Monoclinic SnSiO4 from first principles

The starting structure is that of SiO2 (P3_221), with half of the Si replaced by Sn in one ordered arrangement.

How was it computed?
PBEsol: plane-wave DFT (Quantum ESPRESSO), gave the structure
SevenNet-0: machine-learned potential, relaxed for itself
RPBE: plane-wave DFT (VASP), at the PBEsol geometry

What does the calculation predict?
Property | Method and value
Formation energy (eV/atom) | PBEsol gives −2.098, SevenNet-0 gives −2.079
Bulk modulus (GPa) | SevenNet-0 gives 22
Mean electronic permittivity | RPBE gives 2.97

What is known of its stability?
At 0 K, SevenNet-0 finds no imaginary vibration in a supercell of 72 atoms.

Where are the atoms?
data_SnSiO4
_symmetry_space_group_name_H-M 'P2'
_symmetry_Int_Tables_number 3
_cell_length_a 5.747
_cell_length_b 4.979
_cell_length_c 9.309
_cell_angle_alpha 90
_cell_angle_beta 91.73
_cell_angle_gamma 90
loop_
_atom_site_label
_atom_site_fract_x
_atom_site_fract_y
_atom_site_fract_z
O1 0.1705 0.3076 0.3667
O2 0.2152 0.8501 0.5986
O3 0.4786 0.8517 0.1808
O4 0.0671 0.7373 0.865
O5 0.6654 0.3972 0.2744
O6 0.2269 0.3527 0.0362
Si1 0.7192 0.7152 0.2482
Si2 0 0.5429 0
Sn1 0.3769 0.2205 0.2123
Sn2 0 0.0926 0.5

Si has 4 O at 1.61 to 1.65 Å; Sn has 4 O at 1.93 to 1.95 Å.

Computing times, on virtual CPUs of a shared server
Method | k-points | One run
PBEsol (Quantum ESPRESSO) | 4×4×2 | 2.5 min on 8 CPUs
RPBE (VASP) | 4×4×2 | not given
r2SCAN (VASP) | 4×4×2 | not given
PBE0 (VASP) | 2×2×1 | not given
SevenNet-0 | n/a | under 1 s on 1 CPU
One run is the wall time to compute the 18-atom cell from scratch, at fixed geometry with those k-points, plus any analysis of its bands, orbitals and charges, which differs between methods.